Relaxed structures: ZnSnN2

In ZnSnN2, one Sn atom in 7 was replaced by Al or Sb. All runs used one cell of 28 atoms, in which the atoms and the lattice relaxed.

Al substituting for Sn in ZnSnN2 (R3m), 1 in 7, spin-polarized, relaxed in PBE (VASP):
{"group": "R3", "cell": {"a": 8.937, "c": 16.556}, "sites": [["Al", "3a", 0, 0, 0.3929], ["N", "3a", 0, 0, 0.2801], ["N", "3a", 0, 0, 0.7721], ["N", "9b", 0.0438, 0.8222, 0.4364], ["N", "9b", 0.0463, 0.8078, 0.9332], ["N", "9b", 0.1417, 0.4272, 0.2676], ["N", "9b", 0.1454, 0.429, 0.7733], ["Sn", "9b", 0.0513, 0.8073, 0.0569], ["Sn", "9b", 0.1419, 0.4228, 0.3912], ["Zn", "3a", 0, 0, 0.8999], ["Zn", "9b", 0.0472, 0.8123, 0.5641], ["Zn", "9b", 0.1501, 0.4368, 0.9028]]}

Sb substituting for Sn in ZnSnN2 (R3m), 1 in 7, relaxed in PBE (VASP):
{"group": "R3", "cell": {"a": 9.105, "c": 16.593}, "sites": [["N", "3a", 0, 0, 0.2273], ["N", "3a", 0, 0, 0.7294], ["N", "9b", 0.0477, 0.2384, 0.3991], ["N", "9b", 0.0483, 0.2374, 0.8936], ["N", "9b", 0.1419, 0.7133, 0.733], ["N", "9b", 0.1467, 0.7136, 0.2284], ["Sb", "3a", 0, 0, 0.6095], ["Sn", "9b", 0.0453, 0.2369, 0.2764], ["Sn", "9b", 0.1444, 0.715, 0.6102], ["Zn", "3a", 0, 0, 0.0991], ["Zn", "9b", 0.0488, 0.2422, 0.7656], ["Zn", "9b", 0.1436, 0.7138, 0.098]]}
